Relaxed structures: SiSn

Films of SiSn with (100) faces were cut to different thicknesses. Hydrogen caps every broken bond. Indices refer to the conventional cell of the ordered crystal (Imm2). On the cubic axes of the simpler crystal in which Si and Sn aren't told apart, (100) is of the type {110}. The in-plane lattice was held at the bulk's, and all atoms relaxed.

SiSn (Imm2), relaxed in r2SCAN (VASP):
{"group": "Imm2", "cell": {"a": 4.21, "b": 4.256, "c": 18.104}, "sites": [["Si", "2a", 0, 0, 0.6624], ["Si", "2a", 0, 0, 0.9951], ["Si", "2b", 0, 0.5, 0.4261], ["Sn", "2a", 0, 0, 0.3435], ["Sn", "2b", 0, 0.5, 0.0785], ["Sn", "2b", 0, 0.5, 0.7443]]}

The (100) surface of SiSn (Imm2), 4.2 Å film, hydrogen-capped, relaxed in r2SCAN (VASP):
24
Lattice="18.1037 0 0 0 4.2562 0 0 0 17.9361" pbc="T T F"
H 5.444 0 6.346
H 2.136 2.128 6.549
H 14.22 2.128 6.536
H 11.489 0 6.709
H 17.532 0 6.734
H 8.168 2.128 6.897
Sn 4.459 0 7.758
Si 2.995 2.128 7.769
Sn 15.207 2.128 7.945
Si 16.673 0 7.955
Sn 10.491 0 8.111
Si 9.025 2.128 8.118
Si 18.077 0 9.818
Sn 1.439 2.128 9.825
Sn 6.155 0 9.991
Si 7.622 2.128 9.981
Si 12.047 0 10.167
Sn 13.511 2.128 10.178
H 17.219 0 11.039
H 2.437 2.128 11.227
H 8.48 2.128 11.202
H 5.168 0 11.4
H 11.188 0 11.387
H 14.496 2.128 11.591

The (100) surface of SiSn (Imm2), 6.3 Å film, hydrogen-capped, relaxed in r2SCAN (VASP):
30
Lattice="18.1037 0 0 0 4.2562 0 0 0 20.0351" pbc="T T F"
H 5.322 0 6.333
H 14.512 2.128 6.347
H 11.341 0 6.521
H 2.023 2.128 6.713
H 17.761 0 6.921
H 8.035 2.128 6.913
Sn 4.408 0 7.794
Si 2.942 2.128 7.89
Sn 15.326 2.128 7.864
Sn 10.428 0 7.981
Si 16.788 0 8.055
Si 8.956 2.128 8.088
Sn 6.136 0 10.018
Si 12.023 0 10.018
Si 18.063 0 10.018
Sn 1.465 2.128 10.018
Si 7.633 2.128 10.018
Sn 13.511 2.128 10.018
Si 8.956 2.128 11.947
Si 16.788 0 11.98
Sn 10.428 0 12.054
Si 2.942 2.128 12.145
Sn 4.408 0 12.242
Sn 15.326 2.128 12.171
H 17.761 0 13.114
H 8.035 2.128 13.123
H 2.023 2.128 13.323
H 11.341 0 13.514
H 5.322 0 13.702
H 14.512 2.128 13.688

The (100) surface of SiSn (Imm2), 8.4 Å film, hydrogen-capped, relaxed in r2SCAN (VASP):
36
Lattice="18.1037 0 0 0 4.2562 0 0 0 22.1342" pbc="T T F"
H 14.847 2.128 6.205
H 5.199 0 6.339
H 11.145 0 6.369
H 1.924 2.128 6.851
H 7.883 2.128 6.952
H 17.999 0 7.095
Sn 4.346 0 7.837
Sn 15.501 2.128 7.798
Sn 10.321 0 7.882
Si 2.884 2.128 7.994
Si 16.934 0 8.144
Si 8.862 2.128 8.08
Si 12.032 0 9.823
Sn 13.522 2.128 9.797
Sn 6.106 0 10.035
Si 7.612 2.128 10.061
Si 18.073 0 10.195
Sn 1.487 2.128 10.184
Si 9.021 2.128 11.939
Sn 10.538 0 11.95
Si 16.663 0 12.073
Sn 15.158 2.128 12.1
Sn 4.47 0 12.338
Si 2.98 2.128 12.311
Si 7.883 2.128 13.99
Si 11.936 0 14.14
Si 17.914 0 14.054
Sn 6.449 0 14.336
Sn 1.269 2.128 14.252
Sn 13.398 2.128 14.298
H 8.947 2.128 15.039
H 16.934 0 15.182
H 10.976 0 15.284
H 2.093 2.128 15.765
H 14.25 2.128 15.795
H 5.795 0 15.929
